Relaxed structures: Sn3GeSi2N8

Biaxial strain was applied to Sn3GeSi2N8 in the (001) plane. Positive strain is tensile. Indices refer to the conventional cell of the ordered crystal (Pm). The atoms and the rest of the lattice relaxed, so that the only stress is the imposed one.

Sn3GeSi2N8 (Pm), relaxed in PBE (Quantum ESPRESSO):
{"group": "Pm", "cell": {"a": 8.285, "b": 3.203, "c": 8.354, "beta": 118.34}, "sites": [["Ge", "1a", 0.2484, 0, 0.8453], ["N", "1a", 0.334, 0, 0.2757], ["N", "1a", 0.3514, 0, 0.6906], ["N", "1a", 0.7087, 0, 0.9917], ["N", "1a", 0.9953, 0, 0.7021], ["N", "1b", 0.0162, 0.5, 0.3566], ["N", "1b", 0.3189, 0.5, 0.9858], ["N", "1b", 0.6341, 0.5, 0.6876], ["N", "1b", 0.6419, 0.5, 0.3218], ["Si", "1a", 0.584, 0, 0.7579], ["Si", "1b", 0.4042, 0.5, 0.2243], ["Sn", "1a", 0.1825, 0, 0.4154], ["Sn", "1b", 0.7513, 0.5, 0.1496], ["Sn", "1b", 0.8292, 0.5, 0.5955]]}

Sn3GeSi2N8 (Pm), -0.75% biaxial strain in the (001) plane, relaxed in PBE (Quantum ESPRESSO):
{"group": "Pm", "cell": {"a": 8.223, "b": 3.179, "c": 8.375, "beta": 117.97}, "sites": [["Ge", "1a", 0.2486, 0, 0.8465], ["N", "1a", 0.3303, 0, 0.275], ["N", "1a", 0.3529, 0, 0.6925], ["N", "1a", 0.712, 0, 0.9901], ["N", "1a", 0.9958, 0, 0.7032], ["N", "1b", 0.0135, 0.5, 0.3609], ["N", "1b", 0.3193, 0.5, 0.987], ["N", "1b", 0.635, 0.5, 0.6853], ["N", "1b", 0.6403, 0.5, 0.3198], ["Si", "1a", 0.5863, 0, 0.7574], ["Si", "1b", 0.4018, 0.5, 0.2237], ["Sn", "1a", 0.183, 0, 0.4198], ["Sn", "1b", 0.7512, 0.5, 0.1481], ["Sn", "1b", 0.8299, 0.5, 0.5907]]}

Sn3GeSi2N8 (Pm), +0.75% biaxial strain in the (001) plane, relaxed in PBE (Quantum ESPRESSO):
{"group": "Pm", "cell": {"a": 8.334, "b": 3.227, "c": 8.347, "beta": 118.73}, "sites": [["Ge", "1a", 0.8442, 0, 0.248], ["N", "1a", 0.2764, 0, 0.3376], ["N", "1a", 0.6887, 0, 0.3498], ["N", "1a", 0.7016, 0, 0.9947], ["N", "1a", 0.9933, 0, 0.7054], ["N", "1b", 0.324, 0.5, 0.6436], ["N", "1b", 0.3513, 0.5, 0.0188], ["N", "1b", 0.6898, 0.5, 0.6331], ["N", "1b", 0.9848, 0.5, 0.3186], ["Si", "1a", 0.7584, 0, 0.5816], ["Si", "1b", 0.225, 0.5, 0.4065], ["Sn", "1a", 0.4109, 0, 0.1822], ["Sn", "1b", 0.1511, 0.5, 0.7514], ["Sn", "1b", 0.6004, 0.5, 0.8286]]}

Sn3GeSi2N8 (Pm), +1.5% biaxial strain in the (001) plane, relaxed in PBE (Quantum ESPRESSO):
{"group": "Pm", "cell": {"a": 8.309, "b": 3.251, "c": 8.409, "beta": 119.07}, "sites": [["Ge", "1a", 0.8431, 0, 0.2475], ["N", "1a", 0.2773, 0, 0.3411], ["N", "1a", 0.687, 0, 0.3485], ["N", "1a", 0.7006, 0, 0.9941], ["N", "1a", 0.9951, 0, 0.7021], ["N", "1b", 0.326, 0.5, 0.6451], ["N", "1b", 0.3463, 0.5, 0.0212], ["N", "1b", 0.692, 0.5, 0.6323], ["N", "1b", 0.9837, 0.5, 0.3178], ["Si", "1a", 0.7588, 0, 0.5794], ["Si", "1b", 0.2257, 0.5, 0.4089], ["Sn", "1a", 0.4068, 0, 0.182], ["Sn", "1b", 0.1528, 0.5, 0.752], ["Sn", "1b", 0.605, 0.5, 0.8283]]}

Sn3GeSi2N8 (Pm), +1.5% biaxial strain in the (001) plane, other dimensions held, relaxed in PBE (Quantum ESPRESSO):
{"group": "Pm", "cell": {"a": 8.383, "b": 3.251, "c": 8.409, "beta": 118.7}, "sites": [["Ge", "1a", 0.8429, 0, 0.2459], ["N", "1a", 0.2772, 0, 0.341], ["N", "1a", 0.6884, 0, 0.3491], ["N", "1a", 0.6971, 0, 0.993], ["N", "1a", 0.9954, 0, 0.7005], ["N", "1b", 0.3244, 0.5, 0.6446], ["N", "1b", 0.3461, 0.5, 0.0225], ["N", "1b", 0.6941, 0.5, 0.634], ["N", "1b", 0.9836, 0.5, 0.3154], ["Si", "1a", 0.7613, 0, 0.5806], ["Si", "1b", 0.2241, 0.5, 0.4081], ["Sn", "1a", 0.4102, 0, 0.1846], ["Sn", "1b", 0.1535, 0.5, 0.7542], ["Sn", "1b", 0.6017, 0.5, 0.8265]]}
